Pb3Ge2Si (P3m1)

This crystal was built from Sn3Ge2Si (P3m1; itself made from Ge by substitution) by replacing Sn by Pb.

How was it computed?
Structure relaxed by PBE in the program VASP. Relaxed separately: the machine-learned potential MACE-MPA-0.

Computing times, on virtual CPUs of a shared server
Method | k-points | One run
PBE (VASP) | 9×9×3 | not given
MS2 (GPAW) | 9×9×3 | 3.1 min on 4 CPUs
MACE-MPA-0 | n/a | under 1 s on 1 CPU
One run is the wall time to compute the 6-atom cell from scratch, at fixed geometry with those k-points, plus any analysis of its bands, orbitals and charges, which differs between methods.

The density of states is a broadened average over interpolated bands, and can be 20% or more from the value at the Fermi level itself.

Where are the atoms?
data_Pb3Ge2Si
_symmetry_space_group_name_H-M 'P3m1'
_symmetry_Int_Tables_number 156
_cell_length_a 4.518
_cell_length_b 4.518
_cell_length_c 11.082
_cell_angle_alpha 90
_cell_angle_beta 90
_cell_angle_gamma 120
loop_
_atom_site_label
_atom_site_fract_x
_atom_site_fract_y
_atom_site_fract_z
Si1 0 0 0.9997
Ge1 0.6667 0.3333 0.6687
Ge2 0.3333 0.6667 0.3318
Pb1 0.6667 0.3333 0.9209
Pb2 0.3333 0.6667 0.5832
Pb3 0 0 0.2457

What is known of its stability?
At 0 K, local-orbital LDA in the program CP2K finds no imaginary vibration at the zone centre. In PBE it is unstable against its elements.

What does the calculation predict?
Formation energy (eV/atom): PBE gives 0.318, MACE-MPA-0 gives 0.319
Volume per atom (Å³): PBE gives 32.65, MACE-MPA-0 gives 31.31
Bulk modulus (GPa): MACE-MPA-0 gives 38
Density of states at E_F (states/eV per atom): PBE gives 0.16
Shear modulus (GPa): MACE-MPA-0 gives 14
Highest phonon at Γ (cm⁻¹): MACE-MPA-0 gives 252

It has no band gap in PBE, and the states at the Fermi level are mainly Ge p and Pb p. Local-orbital LDA in the program CP2K disagrees on the volume per atom, giving 28.78 Å³.